Relaxed structures: Pt

In pure Pt, one Pt atom in 27 was replaced by Sn, Ir or Pb. All runs used one cell of 27 atoms, in which the atoms and the lattice relaxed.

Pt (Fm-3m), relaxed in mBEEF (VASP):
{"group": "Fm-3m", "cell": {"a": 3.882}, "sites": [["Pt", "4a", 0, 0, 0]]}

Pt (Fm-3m), relaxed in r2SCAN+rVV10 (our DFT code):
{"group": "Fm-3m", "cell": {"a": 3.925}, "sites": [["Pt", "4a", 0, 0, 0]]}

Sn substituting for Pt in Pt (Fm-3m), 1 in 27, relaxed in r2SCAN (our DFT code):
{"group": "Fm-3m", "cell": {"a": 11.855}, "sites": [["Pt", "24e", 0, 0, 0.3337], ["Pt", "32f", 0.1668, 0.1668, 0.3332], ["Pt", "48h", 0, 0.1665, 0.1665], ["Sn", "4a", 0, 0, 0]]}

Sn substituting for Pt in Pt (Fm-3m), 1 in 27, relaxed in PBEsol (our DFT code):
{"group": "Fm-3m", "cell": {"a": 11.79}, "sites": [["Pt", "24e", 0, 0, 0.3336], ["Pt", "32f", 0.1667, 0.1667, 0.3333], ["Pt", "48h", 0, 0.1667, 0.1667], ["Sn", "4a", 0, 0, 0]]}

Sn substituting for Pt in Pt (Fm-3m), 1 in 27, relaxed in mBEEF (VASP):
{"group": "Fm-3m", "cell": {"a": 11.683}, "sites": [["Pt", "24e", 0, 0, 0.3337], ["Pt", "32f", 0.1668, 0.1668, 0.3332], ["Pt", "48h", 0, 0.1666, 0.1666], ["Sn", "4a", 0, 0, 0]]}

Sn substituting for Pt in Pt (Fm-3m), 1 in 27, relaxed in r2SCAN+rVV10 (our DFT code):
{"group": "Fm-3m", "cell": {"a": 11.808}, "sites": [["Pt", "24e", 0, 0, 0.3337], ["Pt", "32f", 0.1668, 0.1668, 0.3332], ["Pt", "48h", 0, 0.1665, 0.1665], ["Sn", "4a", 0, 0, 0]]}

Ir substituting for Pt in Pt (Fm-3m), 1 in 27, relaxed in r2SCAN (our DFT code):
{"group": "Fm-3m", "cell": {"a": 11.81}, "sites": [["Ir", "4a", 0, 0, 0], ["Pt", "24e", 0, 0, 0.3336], ["Pt", "32f", 0.1666, 0.1666, 0.3334], ["Pt", "48h", 0, 0.1659, 0.1659]]}

Ir substituting for Pt in Pt (Fm-3m), 1 in 27, relaxed in PBEsol (our DFT code):
{"group": "Fm-3m", "cell": {"a": 11.745}, "sites": [["Ir", "4a", 0, 0, 0], ["Pt", "24e", 0, 0, 0.3336], ["Pt", "32f", 0.1666, 0.1666, 0.3334], ["Pt", "48h", 0, 0.1659, 0.1659]]}

Ir substituting for Pt in Pt (Fm-3m), 1 in 27, relaxed in mBEEF (VASP):
{"group": "Fm-3m", "cell": {"a": 11.634}, "sites": [["Ir", "4a", 0, 0, 0], ["Pt", "24e", 0, 0, 0.3336], ["Pt", "32f", 0.1667, 0.1667, 0.3333], ["Pt", "48h", 0, 0.1658, 0.1658]]}

Ir substituting for Pt in Pt (Fm-3m), 1 in 27, relaxed in r2SCAN+rVV10 (our DFT code):
{"group": "Fm-3m", "cell": {"a": 11.764}, "sites": [["Ir", "4a", 0, 0, 0], ["Pt", "24e", 0, 0, 0.3336], ["Pt", "32f", 0.1666, 0.1666, 0.3334], ["Pt", "48h", 0, 0.1659, 0.1659]]}

Pb substituting for Pt in Pt (Fm-3m), 1 in 27, relaxed in r2SCAN (our DFT code):
{"group": "Fm-3m", "cell": {"a": 11.884}, "sites": [["Pb", "4a", 0, 0, 0], ["Pt", "24e", 0, 0, 0.3336], ["Pt", "32f", 0.1667, 0.1667, 0.3333], ["Pt", "48h", 0, 0.1678, 0.1678]]}

Pb substituting for Pt in Pt (Fm-3m), 1 in 27, relaxed in PBEsol (our DFT code):
{"group": "Fm-3m", "cell": {"a": 11.818}, "sites": [["Pb", "4a", 0, 0, 0], ["Pt", "24e", 0, 0, 0.3335], ["Pt", "32f", 0.1667, 0.1667, 0.3333], ["Pt", "48h", 0, 0.1679, 0.1679]]}

Pb substituting for Pt in Pt (Fm-3m), 1 in 27, relaxed in mBEEF (VASP):
{"group": "Fm-3m", "cell": {"a": 11.712}, "sites": [["Pb", "4a", 0, 0, 0], ["Pt", "24e", 0, 0, 0.3337], ["Pt", "32f", 0.1667, 0.1667, 0.3333], ["Pt", "48h", 0, 0.168, 0.168]]}

Pb substituting for Pt in Pt (Fm-3m), 1 in 27, relaxed in r2SCAN+rVV10 (our DFT code):
{"group": "Fm-3m", "cell": {"a": 11.836}, "sites": [["Pb", "4a", 0, 0, 0], ["Pt", "24e", 0, 0, 0.3336], ["Pt", "32f", 0.1667, 0.1667, 0.3333], ["Pt", "48h", 0, 0.1678, 0.1678]]}
